CoRu2Ni3GeSi5 (P4mm)

CoRu2Ni3GeSi5 was modelled from Co3Ni3GeSi5 (Pmm2; itself made from NiSi by substitution) by replacing 66.7% of the Co by Ir in an ordered pattern, then replacing Ir by Ru.

We optimised the atoms and lattice with plane-wave r2SCAN in VASP, keeping the symmetry. For comparison we relaxed it with PBEsol (VASP) and the machine-learned potential MACE-MPA-0.

Computing times, on virtual CPUs of a shared Intel Xeon server
Method | k-points | One run
r2SCAN (VASP) | 11×9×2 | not given
r2SCAN (GPAW) | 11×9×2 | 6.6 min on 8 CPUs
PBEsol (VASP) | 11×9×2 | not given
MACE-MPA-0 | n/a | under 1 s on 1 CPU
One run is the wall time to compute the 12-atom cell from scratch, at fixed geometry with those k-points, plus any analysis of its bands, orbitals and charges, which differs between methods.

The properties listed below are for a state with no moment on Co or Ni. The density of states is a broadened average over interpolated bands, and can be 20% or more from the value at the Fermi level itself.

The crystal is tetragonal (P4mm). Its primitive cell in extended XYZ format, in Å:
12
Lattice="-3.1236 0 0 0 -3.1236 0 0 0 14.945" pbc="T T T"
Si 0 0 0.749
Si 0 0 5.941
Si -1.562 -1.562 9.15
Si 0 0 10.653
Si -1.562 -1.562 14.218
Ru 0 0 3.364
Ru 0 0 13.163
Co -1.562 -1.562 1.518
Ni 0 0 8.279
Ni -1.562 -1.562 6.823
Ni -1.562 -1.562 11.411
Ge -1.562 -1.562 4.401

At 0 K, MACE-MPA-0 finds no imaginary vibration in a supercell of 48 atoms.

Property | Method and value
Formation energy (eV/atom) | r2SCAN gives −0.337, PBEsol gives −0.462, MACE-MPA-0 gives −0.390
Volume per atom (Å³) | r2SCAN gives 12.15, PBEsol gives 12.08, MACE-MPA-0 gives 12.45
Bulk modulus (GPa) | MACE-MPA-0 gives 171
Density of states within 0.4 eV of E_F (states/eV per atom) | r2SCAN gives 0.45, PBEsol gives 0.51

It has no band gap in r2SCAN, and the states at the Fermi level are mainly Co d and Ru d.